Crystal record: CuAg3Cl2Br2 (P4mm)

This crystal was derived from LiAg3Cl2Br2 (P4mm; itself made from AgCl by substitution) by replacing Li by Cu.

VASP relaxed the cell in PBE, with PBE PAW potentials (Cl, Cu, Br, Ag), a 520 eV cutoff, Gaussian smearing of 0.1 eV. A copy was also relaxed with the machine-learned potential PET-OMat-S.

Computing times, on virtual CPUs of a shared server
Method | k-points | One run
PBE (VASP) | 10×10×4 | 4 min on 2 CPUs
PET-OMat-S | n/a | under 1 s on 1 CPU
One run is the wall time to compute the 8-atom cell from scratch, at fixed geometry with those k-points, plus any analysis of its bands, orbitals and charges, which differs between methods.

A machine-learned potential finds that this structure, once disturbed, distorts and gains at least 61 meV per atom. The density of states is a broadened average over interpolated bands, and can be 20% or more from the value at the Fermi level itself. The orbitals' densities at the program's own Fermi level add up to more than the PBE density of states. Two such values in three are over 10% too low, and some by half. The formation energy's elemental references include the Br2 molecule.

The crystal is tetragonal (P4mm). Its primitive cell in POSCAR format:
CuAg3Cl2Br2
1.0
4.1031 0 0
0 0 -4.1031
0 10.8282 0
Cu Cl Br Ag
1 2 2 3
Direct
0.5 0.5 0.7574
0 0 0.755
0.5 0.5 0.9716
0 0 0.2457
0.5 0.5 0.5277
0 0 0.9915
0.5 0.5 0.2394
0 0 0.5117

Formation energy (eV/atom): PBE gives −0.346, PET-OMat-S gives −0.430
Volume per atom (Å³): PBE gives 22.79, PET-OMat-S gives 22.72
Density of states at E_F (states/eV per atom): PBE gives 0.09

It has no band gap in PBE, and the states at the Fermi level are mainly Cu d. The tight-binding model GFN1-xTB has no result, as it relaxes the crystal to another structure.

At 0 K, PET-OMat-S finds it unstable, with imaginary vibration at the zone centre (down to 92i cm⁻¹).